Relaxed structures: LaYGaAl

In LaYGaAl, every Al atom was replaced by Si, Zn or In. Each began in the structure of LaYGaAl, and the atoms and the lattice relaxed within its symmetry.

LaYGaAl (F-43m), relaxed in PBEsol+SOC (VASP):
{"group": "F-43m", "cell": {"a": 7.281}, "sites": [["Al", "4d", 0.25, 0.25, 0.75], ["Ga", "4c", 0.25, 0.25, 0.25], ["La", "4a", 0, 0, 0], ["Y", "4b", 0, 0, 0.5]]}

LaYGaAl (F-43m), relaxed in r2SCAN+D3(BJ) (our DFT code):
{"group": "F-43m", "cell": {"a": 7.333}, "sites": [["Al", "4d", 0.25, 0.25, 0.75], ["Ga", "4c", 0.25, 0.25, 0.25], ["La", "4a", 0, 0, 0], ["Y", "4b", 0, 0, 0.5]]}

LaYGaAl (F-43m), relaxed in OFR2 (VASP):
{"group": "F-43m", "cell": {"a": 7.303}, "sites": [["Al", "4d", 0.25, 0.25, 0.75], ["Ga", "4c", 0.25, 0.25, 0.25], ["La", "4a", 0, 0, 0], ["Y", "4b", 0, 0, 0.5]]}

LaYGaAl (F-43m), relaxed in HSE12 (our DFT code):
{"group": "F-43m", "cell": {"a": 7.375}, "sites": [["Al", "4d", 0.25, 0.25, 0.75], ["Ga", "4c", 0.25, 0.25, 0.25], ["La", "4a", 0, 0, 0], ["Y", "4b", 0, 0, 0.5]]}

LaYGaAl (F-43m), relaxed in LDA (CP2K):
{"group": "F-43m", "cell": {"a": 7.235}, "sites": [["Al", "4d", 0.25, 0.25, 0.75], ["Ga", "4c", 0.25, 0.25, 0.25], ["La", "4a", 0, 0, 0], ["Y", "4b", 0, 0, 0.5]]}

LaYGaSi (F-43m), unstable to distortion according to a learned potential, relaxed in PBEsol (our DFT code):
{"group": "F-43m", "cell": {"a": 7.184}, "sites": [["Ga", "4c", 0.25, 0.25, 0.25], ["La", "4a", 0, 0, 0], ["Si", "4d", 0.25, 0.25, 0.75], ["Y", "4b", 0, 0, 0.5]]}

LaYGaSi (F-43m), unstable to distortion according to a learned potential, relaxed in PBEsol+SOC (VASP):
{"group": "F-43m", "cell": {"a": 7.183}, "sites": [["Ga", "4c", 0.25, 0.25, 0.25], ["La", "4a", 0, 0, 0], ["Si", "4d", 0.25, 0.25, 0.75], ["Y", "4b", 0, 0, 0.5]]}

LaYGaSi (F-43m), unstable to distortion according to a learned potential, relaxed in r2SCAN+D3(BJ) (our DFT code):
{"group": "F-43m", "cell": {"a": 7.248}, "sites": [["Ga", "4c", 0.25, 0.25, 0.25], ["La", "4a", 0, 0, 0], ["Si", "4d", 0.25, 0.25, 0.75], ["Y", "4b", 0, 0, 0.5]]}

LaYGaSi (F-43m), unstable to distortion according to a learned potential, relaxed in OFR2 (VASP):
{"group": "F-43m", "cell": {"a": 7.22}, "sites": [["Ga", "4c", 0.25, 0.25, 0.25], ["La", "4a", 0, 0, 0], ["Si", "4d", 0.25, 0.25, 0.75], ["Y", "4b", 0, 0, 0.5]]}

LaYGaSi (F-43m), unstable to distortion according to a learned potential, relaxed in HSE06 (our DFT code):
{"group": "F-43m", "cell": {"a": 7.284}, "sites": [["Ga", "4c", 0.25, 0.25, 0.25], ["La", "4a", 0, 0, 0], ["Si", "4d", 0.25, 0.25, 0.75], ["Y", "4b", 0, 0, 0.5]]}

LaYGaSi (F-43m), unstable to distortion according to a learned potential, relaxed in HSE12 (our DFT code):
{"group": "F-43m", "cell": {"a": 7.283}, "sites": [["Ga", "4c", 0.25, 0.25, 0.25], ["La", "4a", 0, 0, 0], ["Si", "4d", 0.25, 0.25, 0.75], ["Y", "4b", 0, 0, 0.5]]}

LaYGaSi (F-43m), unstable to distortion according to a learned potential, relaxed in LDA (CP2K):
{"group": "F-43m", "cell": {"a": 7.144}, "sites": [["Ga", "4c", 0.25, 0.25, 0.25], ["La", "4a", 0, 0, 0], ["Si", "4d", 0.25, 0.25, 0.75], ["Y", "4b", 0, 0, 0.5]]}

LaYGaZn (F-43m), relaxed in PBEsol (our DFT code):
{"group": "F-43m", "cell": {"a": 7.246}, "sites": [["Ga", "4c", 0.25, 0.25, 0.25], ["La", "4a", 0, 0, 0], ["Y", "4b", 0, 0, 0.5], ["Zn", "4d", 0.25, 0.25, 0.75]]}

LaYGaZn (F-43m), relaxed in PBEsol+SOC (VASP):
{"group": "F-43m", "cell": {"a": 7.244}, "sites": [["Ga", "4c", 0.25, 0.25, 0.25], ["La", "4a", 0, 0, 0], ["Y", "4b", 0, 0, 0.5], ["Zn", "4d", 0.25, 0.25, 0.75]]}

LaYGaZn (F-43m), relaxed in r2SCAN+D3(BJ) (our DFT code):
{"group": "F-43m", "cell": {"a": 7.299}, "sites": [["Ga", "4c", 0.25, 0.25, 0.25], ["La", "4a", 0, 0, 0], ["Y", "4b", 0, 0, 0.5], ["Zn", "4d", 0.25, 0.25, 0.75]]}

LaYGaZn (F-43m), relaxed in OFR2 (VASP):
{"group": "F-43m", "cell": {"a": 7.26}, "sites": [["Ga", "4c", 0.25, 0.25, 0.25], ["La", "4a", 0, 0, 0], ["Y", "4b", 0, 0, 0.5], ["Zn", "4d", 0.25, 0.25, 0.75]]}

LaYGaZn (F-43m), relaxed in HSE06 (our DFT code):
{"group": "F-43m", "cell": {"a": 7.367}, "sites": [["Ga", "4c", 0.25, 0.25, 0.25], ["La", "4a", 0, 0, 0], ["Y", "4b", 0, 0, 0.5], ["Zn", "4d", 0.25, 0.25, 0.75]]}

LaYGaZn (F-43m), relaxed in HSE12 (our DFT code):
{"group": "F-43m", "cell": {"a": 7.367}, "sites": [["Ga", "4c", 0.25, 0.25, 0.25], ["La", "4a", 0, 0, 0], ["Y", "4b", 0, 0, 0.5], ["Zn", "4d", 0.25, 0.25, 0.75]]}

LaYGaZn (F-43m), relaxed in LDA (CP2K):
{"group": "F-43m", "cell": {"a": 7.188}, "sites": [["Ga", "4c", 0.25, 0.25, 0.25], ["La", "4a", 0, 0, 0], ["Y", "4b", 0, 0, 0.5], ["Zn", "4d", 0.25, 0.25, 0.75]]}

LaYGaIn (F-43m), relaxed in PBEsol+SOC (VASP):
{"group": "F-43m", "cell": {"a": 7.436}, "sites": [["Ga", "4c", 0.25, 0.25, 0.25], ["In", "4d", 0.25, 0.25, 0.75], ["La", "4a", 0, 0, 0], ["Y", "4b", 0, 0, 0.5]]}

LaYGaIn (F-43m), relaxed in r2SCAN+D3(BJ) (our DFT code):
{"group": "F-43m", "cell": {"a": 7.497}, "sites": [["Ga", "4c", 0.25, 0.25, 0.25], ["In", "4d", 0.25, 0.25, 0.75], ["La", "4a", 0, 0, 0], ["Y", "4b", 0, 0, 0.5]]}

LaYGaIn (F-43m), relaxed in OFR2 (VASP):
{"group": "F-43m", "cell": {"a": 7.452}, "sites": [["Ga", "4c", 0.25, 0.25, 0.25], ["In", "4d", 0.25, 0.25, 0.75], ["La", "4a", 0, 0, 0], ["Y", "4b", 0, 0, 0.5]]}

LaYGaIn (F-43m), relaxed in HSE06 (our DFT code):
{"group": "F-43m", "cell": {"a": 7.549}, "sites": [["Ga", "4c", 0.25, 0.25, 0.25], ["In", "4d", 0.25, 0.25, 0.75], ["La", "4a", 0, 0, 0], ["Y", "4b", 0, 0, 0.5]]}

LaYGaIn (F-43m), relaxed in HSE12 (our DFT code):
{"group": "F-43m", "cell": {"a": 7.546}, "sites": [["Ga", "4c", 0.25, 0.25, 0.25], ["In", "4d", 0.25, 0.25, 0.75], ["La", "4a", 0, 0, 0], ["Y", "4b", 0, 0, 0.5]]}

LaYGaIn (F-43m), relaxed in LDA (CP2K):
{"group": "F-43m", "cell": {"a": 7.38}, "sites": [["Ga", "4c", 0.25, 0.25, 0.25], ["In", "4d", 0.25, 0.25, 0.75], ["La", "4a", 0, 0, 0], ["Y", "4b", 0, 0, 0.5]]}

LaYGaZn (F-43m), held on the lattice of LaYGaAl, relaxed in r2SCAN (our DFT code):
{"group": "F-43m", "cell": {"a": 7.381}, "sites": [["Ga", "4c", 0.25, 0.25, 0.25], ["La", "4a", 0, 0, 0], ["Y", "4b", 0, 0, 0.5], ["Zn", "4d", 0.25, 0.25, 0.75]]}

LaYGaZn (F-43m), held on the lattice of LaYGaAl, relaxed in PBEsol (our DFT code):
{"group": "F-43m", "cell": {"a": 7.284}, "sites": [["Ga", "4c", 0.25, 0.25, 0.25], ["La", "4a", 0, 0, 0], ["Y", "4b", 0, 0, 0.5], ["Zn", "4d", 0.25, 0.25, 0.75]]}

LaYGaZn (F-43m), held on the lattice of LaYGaAl, relaxed in PBEsol+SOC (VASP):
{"group": "F-43m", "cell": {"a": 7.281}, "sites": [["Ga", "4c", 0.25, 0.25, 0.25], ["La", "4a", 0, 0, 0], ["Y", "4b", 0, 0, 0.5], ["Zn", "4d", 0.25, 0.25, 0.75]]}

LaYGaZn (F-43m), held on the lattice of LaYGaAl, relaxed in r2SCAN+D3(BJ) (our DFT code):
{"group": "F-43m", "cell": {"a": 7.333}, "sites": [["Ga", "4c", 0.25, 0.25, 0.25], ["La", "4a", 0, 0, 0], ["Y", "4b", 0, 0, 0.5], ["Zn", "4d", 0.25, 0.25, 0.75]]}

LaYGaZn (F-43m), held on the lattice of LaYGaAl, relaxed in OFR2 (VASP):
{"group": "F-43m", "cell": {"a": 7.304}, "sites": [["Ga", "4c", 0.25, 0.25, 0.25], ["La", "4a", 0, 0, 0], ["Y", "4b", 0, 0, 0.5], ["Zn", "4d", 0.25, 0.25, 0.75]]}

LaYGaZn (F-43m), held on the lattice of LaYGaAl, relaxed in HSE06 (our DFT code):
{"group": "F-43m", "cell": {"a": 7.379}, "sites": [["Ga", "4c", 0.25, 0.25, 0.25], ["La", "4a", 0, 0, 0], ["Y", "4b", 0, 0, 0.5], ["Zn", "4d", 0.25, 0.25, 0.75]]}

LaYGaZn (F-43m), held on the lattice of LaYGaAl, relaxed in HSE12 (our DFT code):
{"group": "F-43m", "cell": {"a": 7.375}, "sites": [["Ga", "4c", 0.25, 0.25, 0.25], ["La", "4a", 0, 0, 0], ["Y", "4b", 0, 0, 0.5], ["Zn", "4d", 0.25, 0.25, 0.75]]}

LaYGaZn (F-43m), held on the lattice of LaYGaAl, relaxed in LDA (CP2K):
{"group": "F-43m", "cell": {"a": 7.236}, "sites": [["Ga", "4c", 0.25, 0.25, 0.25], ["La", "4a", 0, 0, 0], ["Y", "4b", 0, 0, 0.5], ["Zn", "4d", 0.25, 0.25, 0.75]]}
